Relaxed structures: Ge8S3Se5

In Ge8S3Se5, every Ge atom was replaced by Cd, Sn or Pb. Each began in the structure of Ge8S3Se5, and the atoms and the lattice relaxed within its symmetry.

Ge8S3Se5 (C2/m), unstable to distortion according to a learned potential, relaxed in PW91 (SIESTA):
{"group": "C2/m", "cell": {"a": 13.821, "b": 7.973, "c": 6.904, "beta": 109.42}, "sites": [["Ge", "4i", 0.1189, 0, 0.7473], ["Ge", "4i", 0.1218, 0.5, 0.741], ["Ge", "8j", 0.121, 0.2441, 0.2502], ["S", "2a", 0, 0, 0], ["S", "4h", 0, 0.2487, 0.5], ["Se", "2b", 0, 0.5, 0], ["Se", "4e", 0.25, 0.25, 0], ["Se", "4i", 0.2492, 0.5, 0.4941]]}

Cd8S3Se5 (C2/m), relaxed in PBE (GPAW):
{"group": "C2/m", "cell": {"a": 13.816, "b": 7.976, "c": 6.903, "beta": 109.43}, "sites": [["Cd", "4i", 0.1196, 0, 0.7497], ["Cd", "4i", 0.1225, 0.5, 0.7408], ["Cd", "8j", 0.1217, 0.2435, 0.2498], ["S", "2a", 0, 0, 0], ["S", "4h", 0, 0.2476, 0.5], ["Se", "2b", 0, 0.5, 0], ["Se", "4e", 0.25, 0.25, 0], ["Se", "4i", 0.2492, 0, 0.5006]]}

Cd8S3Se5 (C2/m), relaxed in PW91 (SIESTA):
{"group": "C2/m", "cell": {"a": 13.839, "b": 7.992, "c": 6.923, "beta": 109.45}, "sites": [["Cd", "4i", 0.1192, 0, 0.7497], ["Cd", "4i", 0.1222, 0.5, 0.74], ["Cd", "8j", 0.1215, 0.2428, 0.2499], ["S", "2a", 0, 0, 0], ["S", "4h", 0, 0.2477, 0.5], ["Se", "2b", 0, 0.5, 0], ["Se", "4e", 0.25, 0.25, 0], ["Se", "4i", 0.2495, 0, 0.502]]}

Sn8S3Se5 (C2/m), relaxed in PBE (GPAW):
{"group": "C2/m", "cell": {"a": 14.612, "b": 8.441, "c": 7.313, "beta": 109.44}, "sites": [["S", "2a", 0, 0, 0], ["S", "4h", 0, 0.2495, 0.5], ["Se", "2b", 0, 0.5, 0], ["Se", "4e", 0.25, 0.25, 0], ["Se", "4i", 0.2489, 0.5, 0.4929], ["Sn", "4i", 0.12, 0, 0.7488], ["Sn", "4i", 0.1216, 0.5, 0.741], ["Sn", "8j", 0.1215, 0.245, 0.2501]]}

Sn8S3Se5 (C2/m), relaxed in PW91 (SIESTA):
{"group": "C2/m", "cell": {"a": 14.742, "b": 8.512, "c": 7.378, "beta": 109.43}, "sites": [["S", "2a", 0, 0, 0], ["S", "4h", 0, 0.2494, 0.5], ["Se", "2b", 0, 0.5, 0], ["Se", "4e", 0.25, 0.25, 0], ["Se", "4i", 0.2488, 0.5, 0.4924], ["Sn", "4i", 0.1197, 0, 0.7489], ["Sn", "4i", 0.1215, 0.5, 0.7404], ["Sn", "8j", 0.1214, 0.2446, 0.25]]}

Pb8S3Se5 (C2/m), relaxed in r2SCAN (VASP):
{"group": "C2/m", "cell": {"a": 14.945, "b": 8.628, "c": 7.473, "beta": 109.46}, "sites": [["Pb", "4i", 0.1203, 0, 0.7489], ["Pb", "4i", 0.122, 0.5, 0.7417], ["Pb", "8j", 0.1218, 0.2453, 0.25], ["S", "2a", 0, 0, 0], ["S", "4h", 0, 0.2495, 0.5], ["Se", "2b", 0, 0.5, 0], ["Se", "4e", 0.25, 0.25, 0], ["Se", "4i", 0.249, 0.5, 0.4935]]}

Pb8S3Se5 (C2/m), relaxed in PBE (GPAW):
{"group": "C2/m", "cell": {"a": 15.017, "b": 8.669, "c": 7.507, "beta": 109.45}, "sites": [["Pb", "4i", 0.1202, 0, 0.7488], ["Pb", "4i", 0.122, 0.5, 0.7416], ["Pb", "8j", 0.1218, 0.2451, 0.25], ["S", "2a", 0, 0, 0], ["S", "4h", 0, 0.2494, 0.5], ["Se", "2b", 0, 0.5, 0], ["Se", "4e", 0.25, 0.25, 0], ["Se", "4i", 0.249, 0.5, 0.4934]]}

Pb8S3Se5 (C2/m), relaxed in PW91 (SIESTA):
{"group": "C2/m", "cell": {"a": 15.113, "b": 8.721, "c": 7.551, "beta": 109.46}, "sites": [["Pb", "4i", 0.12, 0, 0.7488], ["Pb", "4i", 0.1219, 0.5, 0.7414], ["Pb", "8j", 0.1217, 0.2449, 0.2501], ["S", "2a", 0, 0, 0], ["S", "4h", 0, 0.2493, 0.5], ["Se", "2b", 0, 0.5, 0], ["Se", "4e", 0.25, 0.25, 0], ["Se", "4i", 0.2489, 0.5, 0.493]]}

Sn8S3Se5 (C2/m), held on the lattice of Ge8S3Se5, relaxed in r2SCAN (VASP):
{"group": "C2/m", "cell": {"a": 13.545, "b": 7.818, "c": 6.781, "beta": 109.41}, "sites": [["S", "2a", 0, 0, 0], ["S", "4h", 0, 0.2497, 0.5], ["Se", "2b", 0, 0.5, 0], ["Se", "4e", 0.25, 0.25, 0], ["Se", "4i", 0.2481, 0.5, 0.4888], ["Sn", "4i", 0.1189, 0, 0.7482], ["Sn", "4i", 0.1215, 0.5, 0.74], ["Sn", "8j", 0.1211, 0.2434, 0.2501]]}

Sn8S3Se5 (C2/m), held on the lattice of Ge8S3Se5, relaxed in PBE (GPAW):
{"group": "C2/m", "cell": {"a": 13.635, "b": 7.873, "c": 6.822, "beta": 109.44}, "sites": [["S", "2a", 0, 0, 0], ["S", "4h", 0, 0.2496, 0.5], ["Se", "2b", 0, 0.5, 0], ["Se", "4e", 0.25, 0.25, 0], ["Se", "4i", 0.248, 0.5, 0.4886], ["Sn", "4i", 0.1187, 0, 0.7481], ["Sn", "4i", 0.1214, 0.5, 0.7398], ["Sn", "8j", 0.121, 0.2431, 0.2501]]}

Sn8S3Se5 (C2/m), held on the lattice of Ge8S3Se5, relaxed in PW91 (SIESTA):
{"group": "C2/m", "cell": {"a": 13.819, "b": 7.974, "c": 6.902, "beta": 109.43}, "sites": [["S", "2a", 0, 0, 0], ["S", "4h", 0, 0.2496, 0.5], ["Se", "2b", 0, 0.5, 0], ["Se", "4e", 0.25, 0.25, 0], ["Se", "4i", 0.2481, 0.5, 0.4887], ["Sn", "4i", 0.1186, 0, 0.7481], ["Sn", "4i", 0.1215, 0.5, 0.7397], ["Sn", "8j", 0.121, 0.243, 0.2501]]}
